TaP4 (C2/c)

The starting structure is that of VP4 (C2/c), with V replaced by Ta.

How was it computed?
PBEsol: plane-wave DFT (VASP), gave the structure
MACE-MPA-0: machine-learned potential, relaxed for itself

Computing times, on virtual CPUs of a shared server
Method | k-points | One run
PBEsol (VASP) | 6×6×5 | 4.5 min on 1 CPU
MACE-MPA-0 | n/a | under 1 s on 1 CPU
One run is the wall time to compute the 10-atom cell from scratch, at fixed geometry with those k-points, plus any analysis of its bands, orbitals and charges, which differs between methods.

The density of states is a broadened average over interpolated bands, and can be 20% or more from the value at the Fermi level itself. The formation energy's elemental references include orthorhombic P.

Where are the atoms?
data_TaP4
_symmetry_space_group_name_H-M 'C2/c'
_symmetry_Int_Tables_number 15
_cell_length_a 5.35
_cell_length_b 11.418
_cell_length_c 5.911
_cell_angle_alpha 90
_cell_angle_beta 110.41
_cell_angle_gamma 90
loop_
_atom_site_label
_atom_site_fract_x
_atom_site_fract_y
_atom_site_fract_z
P1 0.2229 0.275 0.311
P2 0.2807 0.0947 0.183
Ta1 0 0.0616 0.75

What is known of its stability?
At 0 K, MACE-MPA-0 finds no imaginary vibration in a supercell of 80 atoms.

What does the calculation predict?
Formation energy (eV/atom): PBEsol gives −0.377, MACE-MPA-0 gives −0.346
Volume per atom (Å³): PBEsol gives 16.92, MACE-MPA-0 gives 17.15
Bulk modulus (GPa): MACE-MPA-0 gives 118
Density of states at E_F (states/eV per atom): PBEsol gives 0.37

It has no band gap in PBEsol, and the states at the Fermi level are mainly Ta d and P p.